Relaxed structures: ScInN2

In ScInN2, every In atom was replaced by Al, Ga or Y. Each began in the structure of ScInN2, and the atoms and the lattice relaxed within its symmetry.

ScInN2 (P3m1), relaxed in PBE (VASP):
{"group": "P3m1", "cell": {"a": 3.277, "c": 15.85}, "sites": [["In", "1a", 0, 0, 0.0028], ["In", "1c", "2/3", "1/3", 0.3347], ["In", "1c", "2/3", "1/3", 0.8294], ["N", "1a", 0, 0, 0.2473], ["N", "1a", 0, 0, 0.7423], ["N", "1b", "1/3", "2/3", 0.422], ["N", "1b", "1/3", "2/3", 0.9162], ["N", "1c", "2/3", "1/3", 0.0901], ["N", "1c", "2/3", "1/3", 0.5822], ["Sc", "1a", 0, 0, 0.5003], ["Sc", "1b", "1/3", "2/3", 0.1687], ["Sc", "1b", "1/3", "2/3", 0.6639]]}

ScAlN2 (P3m1), relaxed in PBE (VASP):
{"group": "P3m1", "cell": {"a": 3.052, "c": 14.879}, "sites": [["Al", "1a", 0, 0, 0.9973], ["Al", "1c", "2/3", "1/3", 0.3294], ["Al", "1c", "2/3", "1/3", 0.8401], ["N", "1a", 0, 0, 0.253], ["N", "1a", 0, 0, 0.7642], ["N", "1b", "1/3", "2/3", 0.4057], ["N", "1b", "1/3", "2/3", 0.9188], ["N", "1c", "2/3", "1/3", 0.0734], ["N", "1c", "2/3", "1/3", 0.5849], ["Sc", "1a", 0, 0, 0.4953], ["Sc", "1b", "1/3", "2/3", 0.1633], ["Sc", "1b", "1/3", "2/3", 0.6745]]}

ScGaN2 (P3m1), relaxed in PBE (VASP):
{"group": "P3m1", "cell": {"a": 3.133, "c": 15.054}, "sites": [["Ga", "1a", 0, 0, 0.9997], ["Ga", "1c", "2/3", "1/3", 0.3309], ["Ga", "1c", "2/3", "1/3", 0.8366], ["N", "1a", 0, 0, 0.251], ["N", "1a", 0, 0, 0.7572], ["N", "1b", "1/3", "2/3", 0.4106], ["N", "1b", "1/3", "2/3", 0.9182], ["N", "1c", "2/3", "1/3", 0.0792], ["N", "1c", "2/3", "1/3", 0.5839], ["Sc", "1a", 0, 0, 0.4962], ["Sc", "1b", "1/3", "2/3", 0.1652], ["Sc", "1b", "1/3", "2/3", 0.6715]]}

ScYN2 (P3m1), relaxed in PBE (VASP):
{"group": "P3m1", "cell": {"a": 3.337, "c": 16.33}, "sites": [["N", "1a", 0, 0, 0.2486], ["N", "1a", 0, 0, 0.7389], ["N", "1b", "1/3", "2/3", 0.4246], ["N", "1b", "1/3", "2/3", 0.915], ["N", "1c", "2/3", "1/3", 0.0912], ["N", "1c", "2/3", "1/3", 0.5817], ["Sc", "1a", 0, 0, 0.5034], ["Sc", "1b", "1/3", "2/3", 0.17], ["Sc", "1b", "1/3", "2/3", 0.66], ["Y", "1a", 0, 0, 0.0034], ["Y", "1c", "2/3", "1/3", 0.3366], ["Y", "1c", "2/3", "1/3", 0.8267]]}

ScYN2 (P3m1), held on the lattice of ScInN2, relaxed in PBE (VASP):
{"group": "P3m1", "cell": {"a": 3.277, "c": 15.85}, "sites": [["N", "1a", 0, 0, 0.2485], ["N", "1a", 0, 0, 0.738], ["N", "1b", "1/3", "2/3", 0.4252], ["N", "1b", "1/3", "2/3", 0.9149], ["N", "1c", "2/3", "1/3", 0.0918], ["N", "1c", "2/3", "1/3", 0.5816], ["Sc", "1a", 0, 0, 0.5036], ["Sc", "1b", "1/3", "2/3", 0.1702], ["Sc", "1b", "1/3", "2/3", 0.6596], ["Y", "1a", 0, 0, 0.0036], ["Y", "1c", "2/3", "1/3", 0.3369], ["Y", "1c", "2/3", "1/3", 0.8262]]}
